Relaxed structures: In2AlN3

In In2AlN3, a fraction x of the Al atoms was replaced by Ga. Every composition used one cell of 12 atoms with 2 of these sites, and the atoms and the lattice relaxed.

In2AlN3 (Cm), relaxed in PBE:
{"group": "Cm", "cell": {"a": 12.645, "b": 3.403, "c": 8.099, "beta": 104.85}, "sites": [["Al", "2a", 0.3887, 0, 0.2683], ["Al", "2a", 0.4456, 0, 0.8937], ["In", "2a", 0.05, 0, 0.6151], ["In", "2a", 0.1029, 0, 0.2168], ["In", "2a", 0.2297, 0.5, 0.9484], ["In", "2a", 0.2852, 0.5, 0.5513], ["N", "2a", 0.0626, 0.5, 0.7836], ["N", "2a", 0.1801, 0, 0.4882], ["N", "2a", 0.2473, 0, 0.1157], ["N", "2a", 0.3674, 0.5, 0.8265], ["N", "2a", 0.405, 0.5, 0.3959], ["N", "2a", 0.4955, 0, 0.1365]]}

In2AlN3 (Cm), relaxed in r2SCAN+D3(BJ)-ATM:
{"group": "Cm", "cell": {"a": 12.507, "b": 3.364, "c": 8.005, "beta": 104.76}, "sites": [["Al", "2a", 0.3887, 0, 0.2683], ["Al", "2a", 0.4457, 0, 0.8937], ["In", "2a", 0.0498, 0, 0.6152], ["In", "2a", 0.1028, 0, 0.2168], ["In", "2a", 0.2297, 0.5, 0.9482], ["In", "2a", 0.2851, 0.5, 0.5512], ["N", "2a", 0.063, 0.5, 0.784], ["N", "2a", 0.18, 0, 0.4883], ["N", "2a", 0.2472, 0, 0.1159], ["N", "2a", 0.3673, 0.5, 0.826], ["N", "2a", 0.4052, 0.5, 0.3962], ["N", "2a", 0.4956, 0, 0.1364]]}

In4AlGaN6 (Cm), relaxed in PBE:
{"group": "Cm", "cell": {"a": 12.706, "b": 3.424, "c": 8.147, "beta": 104.85}, "sites": [["Al", "2a", 0.446, 0, 0.8926], ["Ga", "2a", 0.3887, 0, 0.2679], ["In", "2a", 0.0505, 0, 0.6162], ["In", "2a", 0.104, 0, 0.2177], ["In", "2a", 0.2288, 0.5, 0.9462], ["In", "2a", 0.2842, 0.5, 0.5536], ["N", "2a", 0.0622, 0.5, 0.7823], ["N", "2a", 0.1799, 0, 0.4885], ["N", "2a", 0.2442, 0, 0.1099], ["N", "2a", 0.3674, 0.5, 0.8275], ["N", "2a", 0.4049, 0.5, 0.4038], ["N", "2a", 0.4991, 0, 0.1338]]}

In4AlGaN6 (Cm), relaxed in r2SCAN+D3(BJ)-ATM:
{"group": "Cm", "cell": {"a": 12.558, "b": 3.383, "c": 8.047, "beta": 104.77}, "sites": [["Al", "2a", 0.4459, 0, 0.8926], ["Ga", "2a", 0.3887, 0, 0.268], ["In", "2a", 0.0504, 0, 0.6163], ["In", "2a", 0.1037, 0, 0.2178], ["In", "2a", 0.2289, 0.5, 0.9462], ["In", "2a", 0.2843, 0.5, 0.5532], ["N", "2a", 0.0626, 0.5, 0.7827], ["N", "2a", 0.1799, 0, 0.4886], ["N", "2a", 0.2443, 0, 0.1106], ["N", "2a", 0.3673, 0.5, 0.8269], ["N", "2a", 0.4052, 0.5, 0.4033], ["N", "2a", 0.4988, 0, 0.1339]]}

In2GaN3 (Cm), relaxed in PBE:
{"group": "Cm", "cell": {"a": 12.759, "b": 3.446, "c": 8.199, "beta": 104.86}, "sites": [["Ga", "2a", 0.3883, 0, 0.2691], ["Ga", "2a", 0.4461, 0, 0.893], ["In", "2a", 0.0508, 0, 0.6138], ["In", "2a", 0.1053, 0, 0.2194], ["In", "2a", 0.2284, 0.5, 0.9476], ["In", "2a", 0.2833, 0.5, 0.5522], ["N", "2a", 0.0012, 0.5, 0.1406], ["N", "2a", 0.0648, 0.5, 0.778], ["N", "2a", 0.1804, 0, 0.4881], ["N", "2a", 0.2445, 0, 0.1101], ["N", "2a", 0.3624, 0.5, 0.8239], ["N", "2a", 0.4043, 0.5, 0.4041]]}

In2GaN3 (Cm), relaxed in r2SCAN+D3(BJ)-ATM:
{"group": "Cm", "cell": {"a": 12.602, "b": 3.401, "c": 8.093, "beta": 104.78}, "sites": [["Ga", "2a", 0.3883, 0, 0.2691], ["Ga", "2a", 0.4461, 0, 0.8931], ["In", "2a", 0.0506, 0, 0.6141], ["In", "2a", 0.1049, 0, 0.2192], ["In", "2a", 0.2286, 0.5, 0.9476], ["In", "2a", 0.2835, 0.5, 0.552], ["N", "2a", 0.0007, 0.5, 0.1402], ["N", "2a", 0.065, 0.5, 0.7788], ["N", "2a", 0.1802, 0, 0.4881], ["N", "2a", 0.2446, 0, 0.1108], ["N", "2a", 0.3629, 0.5, 0.8237], ["N", "2a", 0.4046, 0.5, 0.4035]]}
